TiMoCN (P-6m2)

This crystal was modelled from WMoCN (P-6m2; itself made from MoN by substitution) by replacing W by Ti.

Method
PBEsol: plane-wave DFT, gave the structure
HSE06: hybrid DFT, at the PBEsol geometry
SevenNet-0: machine-learned potential, relaxed for itself
r2SCAN: meta-GGA DFT, relaxed for itself

Computing times, on virtual CPUs of a shared Intel Xeon (Granite Rapids) server
Method | k-points | One run
PBEsol | 14×14×3 | 2 min on 1 CPU
r2SCAN | 14×14×3 | 2.5 min on 1 CPU
HSE06 | 8×8×2 | 5.4 min on 2 CPUs
SevenNet-0 | n/a | under 1 s on 1 CPU
One run is the wall time to compute the 8-atom cell from scratch, at fixed geometry with those k-points, plus any analysis of its bands, orbitals and charges, which differs between methods.

The density of states is a broadened average over interpolated bands, and can be 20% or more from the value at the Fermi level itself. The formation energy's elemental references include diamond-cubic C. The spins were started parallel, and another order may lie lower.

Structure
data_TiMoCN
_symmetry_space_group_name_H-M 'P-6m2'
_symmetry_Int_Tables_number 187
_cell_length_a 2.887
_cell_length_b 2.887
_cell_length_c 11.081
_cell_angle_alpha 90
_cell_angle_beta 90
_cell_angle_gamma 120
loop_
_atom_site_label
_atom_site_fract_x
_atom_site_fract_y
_atom_site_fract_z
C1 0.3333 0.6667 0.3717
N1 0 0 0.1196
Mo1 0.6667 0.3333 0.2499
Ti1 0.6667 0.3333 0
Ti2 0.6667 0.3333 0.5

Properties
Property | Method and value
Formation energy (eV/atom) | PBEsol gives −0.618, SevenNet-0 gives −0.655
Spin moment per atom (μB) | PBEsol gives 0.10, HSE06 gives 0.32, r2SCAN gives 0.26
Volume per atom (Å³) | PBEsol gives 10.00, SevenNet-0 gives 10.23
Bulk modulus (GPa) | PBEsol gives 298, SevenNet-0 gives 331
Density of states at E_F (states/eV per atom) | PBEsol gives 0.75, r2SCAN gives 0.40
Shear modulus (GPa) | PBEsol gives 136, SevenNet-0 gives 119
Debye temperature from elasticity (K) | PBEsol gives 679, SevenNet-0 gives 640

It has no band gap in PBEsol, and the states at the Fermi level are mainly Ti d and Mo d.

Stability
At 0 K, PBEsol finds no imaginary vibration at the zone centre.